Crystal record: WRuCoPt (Pmmm)

This crystal was derived from WRuCoNi (Pmmm) by replacing Ni by Pt.

How was it computed?
The geometry is from r2SCAN (our DFT code, 500 eV cutoff) under symmetry constraints. Single-point runs followed with PBEsol+SOC (VASP). Values from the hybrid HSE06 (our DFT code) and PBEsol (our DFT code) follow a separate relaxation.

Computing times, on virtual CPUs of a shared Intel Xeon server
Method | k-points | One run
r2SCAN (our DFT code) | 11×11×11 | 1.8 min on 2 CPUs
PBEsol (our DFT code) | 11×11×11 | 3.8 min on 1 CPU
PBEsol+SOC (VASP) | 11×11×11 | not given
r2SCAN+rVV10 (our DFT code) | 11×11×11 | 90 s on 2 CPUs
MS-B86bl (VASP) | 11×11×11 | not given
HSE06 (our DFT code) | 9×9×9 | 1.8 min on 8 CPUs
PBEsol+DMFT (w2dynamics) | 12×12×12 | not given
One run is the wall time to compute the 4-atom cell from scratch, at fixed geometry with those k-points, plus any analysis of its bands, orbitals and charges, which differs between methods. DMFT's k-points and times are for primitive cells, which can have fewer atoms, and one run covers its bands and all the iterations of its loop.

r2SCAN tends to overstate a metal's moments. The Fermi velocity is from interpolated bands, which at times puts it 10 to 20% too low. HSE06 tends to make a metal's bands too wide and its moments too large, so a GGA is often nearer to measurement. The density of states is a broadened average over interpolated bands, and can be 20% or more from the value at the Fermi level itself. The spins were started parallel, and another order may lie lower.

Where are the atoms?
The crystal is orthorhombic, Pmmm (No. 47), with a = 3.736 Å, b = 3.750 Å, c = 3.924 Å. Its sites are Co 1d (1/2, 0, 1/2); Pt 1g (0, 1/2, 1/2); Ru 1f (1/2, 1/2, 0); W 1a (0, 0, 0).

What does the calculation predict?
Property | r2SCAN | HSE06 | PBEsol | PBEsol+SOC
Formation energy (eV/atom) | −0.081 | −0.152 | −0.128 | n/a
Spin moment per atom (μB) | 0.31 | 0.44 | 0.09 | 0.12
Volume per atom (Å³) | 13.74 | 13.89 | 13.42 | n/a
Bulk modulus (GPa) | n/a | n/a | 314 | n/a
Density of states at E_F (states/eV per atom) | 0.50 | 0.45 | 0.78 | 0.78
Shear modulus (GPa) | n/a | n/a | 172 | n/a
Debye temperature from elasticity (K) | n/a | n/a | 448 | n/a
Highest phonon at Γ (cm⁻¹) | 226 | 246 | 220 | n/a
Mean Fermi velocity (10⁵ m/s) | 4.4 | n/a | 3.2 | n/a

It has no band gap in r2SCAN. It has none in HSE06 either. Dynamical mean-field theory (PBEsol+DMFT in w2dynamics; U = 7.3 eV and J = 0.88 eV on Co d; U = 4.7 eV and J = 0.62 eV on Ru d) describes the paramagnet at 600 K. Such results depend on U and J. The paramagnet is a Fermi liquid. It has a mass enhancement of 1.4 and no large unscreened d moment.

What is known of its stability?
At 0 K, r2SCAN finds no imaginary vibration at the zone centre, though the machine-learned potential PET-OMat-S finds a vibration that is very soft or unstable.